Relaxed structures: RhCuAl4

In RhCuAl4, one Al atom in 16 was replaced by Zn or Cd. All runs used one cell of 24 atoms, in which the atoms and the lattice relaxed.

Zn substituting for Al in RhCuAl4 (I422), 1 in 16, relaxed in PBE (GPAW):
24
Lattice="-0.0282 -6.0411 5.0926 -6.0411 -0.0282 5.0926 -6.0191 -0.0061 -5.0668" pbc="T T T"
Rh -6.059 -0.033 -2.513
Al -5.051 -2.045 -1.266
Al -8.058 -1.015 -1.249
Rh -9.037 -3.045 0.022
Cu -6.031 -0.021 0.02
Cu -0.005 -0.01 0.008
Al -8.064 -5.063 1.292
Zn -5.036 -4.04 1.289
Al -0.977 -2.052 1.276
Al -7.06 -2.016 1.289
Al -10.047 -1.01 1.304
Al -4.014 -1.012 1.287
Cu -3.019 -3.024 2.544
Cu -9.055 -3.046 2.559
Rh -6.032 -0.039 2.557
Al -4.06 -5.038 3.806
Al -7.031 -4.025 3.845
Al -1.01 -4.03 3.808
Al -5.04 -2.047 3.838
Al -8.061 -1.019 3.828
Al -10.08 -5.045 3.865
Rh -9.044 -3.017 5.092
Al -8.095 -5.071 6.367
Al -5.039 -4.059 6.369

Cd substituting for Al in RhCuAl4 (I422), 1 in 16, relaxed in PBE (GPAW):
24
Lattice="-0.0522 -6.0784 5.1188 -6.0784 -0.0522 5.1188 -6.0499 -0.0236 -5.0854" pbc="T T T"
Rh -6.102 -0.106 -2.507
Al -5.063 -2.089 -1.273
Al -8.106 -1.058 -1.258
Cu -6.05 -0.049 0.026
Al -8.138 -5.148 1.305
Cd -5.228 -3.932 1.301
Al -0.953 -2.106 1.284
Al -7.268 -1.892 1.301
Al -10.117 -1.06 1.321
Al -4.012 -1.022 1.296
Cu -9.111 -3.11 2.575
Cu -3.002 -3.049 2.563
Rh -6.053 -0.06 2.574
Al -4.093 -5.107 3.846
Al -1.037 -4.085 3.825
Al -10.131 -5.12 3.874
Al -7.072 -4.097 3.875
Al -5.052 -2.073 3.862
Al -8.102 -1.054 3.86
Rh -9.054 -3.058 5.108
Rh -3.051 -3.084 5.112
Cu -6.088 -0.108 5.123
Al -8.152 -5.122 6.399
Al -5.055 -4.133 6.403
